Relaxed structures: Fe3PtPdNi

A uniaxial stress strained Fe3PtPdNi along [100]. Positive strain is tensile. Indices refer to the conventional cell of the ordered crystal (Amm2). The atoms and the rest of the lattice relaxed, so that the only stress is the imposed one.

Fe3PtPdNi (Amm2), -1.6% uniaxial strain along [100], spin-polarized, relaxed in PBE (VASP):
{"group": "Amm2", "cell": {"a": 2.631, "b": 7.444, "c": 15.947}, "sites": [["Fe", "4d", 0, 0.2345, 0.2505], ["Fe", "4d", 0, 0.2424, 0.4111], ["Fe", "4d", 0, 0.2431, 0.0882], ["Ni", "2b", 0.5, 0, 0.1693], ["Ni", "2b", 0.5, 0, 0.3302], ["Pd", "2b", 0.5, 0, 0.0032], ["Pd", "2b", 0.5, 0, 0.6671], ["Pt", "2b", 0.5, 0, 0.4973], ["Pt", "2b", 0.5, 0, 0.8331]]}

Fe3PtPdNi (Amm2), -0.8% uniaxial strain along [100], spin-polarized, relaxed in PBE (VASP):
{"group": "Amm2", "cell": {"a": 2.653, "b": 7.412, "c": 15.952}, "sites": [["Fe", "4d", 0, 0.2345, 0.2505], ["Fe", "4d", 0, 0.2423, 0.411], ["Fe", "4d", 0, 0.2432, 0.0883], ["Ni", "2b", 0.5, 0, 0.1693], ["Ni", "2b", 0.5, 0, 0.3302], ["Pd", "2b", 0.5, 0, 0.0033], ["Pd", "2b", 0.5, 0, 0.6671], ["Pt", "2b", 0.5, 0, 0.4973], ["Pt", "2b", 0.5, 0, 0.8332]]}

Fe3PtPdNi (Amm2), +0.8% uniaxial strain along [100], spin-polarized, relaxed in PBE (VASP):
{"group": "Amm2", "cell": {"a": 2.696, "b": 7.347, "c": 15.958}, "sites": [["Fe", "4d", 0, 0.2344, 0.2506], ["Fe", "4d", 0, 0.2423, 0.411], ["Fe", "4d", 0, 0.2432, 0.0883], ["Ni", "2b", 0.5, 0, 0.1694], ["Ni", "2b", 0.5, 0, 0.3301], ["Pd", "2b", 0.5, 0, 0.0033], ["Pd", "2b", 0.5, 0, 0.6671], ["Pt", "2b", 0.5, 0, 0.4973], ["Pt", "2b", 0.5, 0, 0.8332]]}

Fe3PtPdNi (Amm2), +1.6% uniaxial strain along [100], spin-polarized, relaxed in PBE (VASP):
{"group": "Amm2", "cell": {"a": 2.717, "b": 7.316, "c": 15.958}, "sites": [["Fe", "4d", 0, 0.2343, 0.2506], ["Fe", "4d", 0, 0.2422, 0.411], ["Fe", "4d", 0, 0.2432, 0.0883], ["Ni", "2b", 0.5, 0, 0.1694], ["Ni", "2b", 0.5, 0, 0.3301], ["Pd", "2b", 0.5, 0, 0.0033], ["Pd", "2b", 0.5, 0, 0.6671], ["Pt", "2b", 0.5, 0, 0.4973], ["Pt", "2b", 0.5, 0, 0.8332]]}

Fe3PtPdNi (Amm2), +1.6% uniaxial strain along [100], other dimensions held, spin-polarized, relaxed in PBE (VASP):
{"group": "Amm2", "cell": {"a": 2.717, "b": 7.379, "c": 15.956}, "sites": [["Fe", "4d", 0, 0.2346, 0.2506], ["Fe", "4d", 0, 0.2424, 0.411], ["Fe", "4d", 0, 0.2435, 0.0882], ["Ni", "2b", 0.5, 0, 0.1695], ["Ni", "2b", 0.5, 0, 0.33], ["Pd", "2b", 0.5, 0, 0.0036], ["Pd", "2b", 0.5, 0, 0.667], ["Pt", "2b", 0.5, 0, 0.497], ["Pt", "2b", 0.5, 0, 0.8333]]}
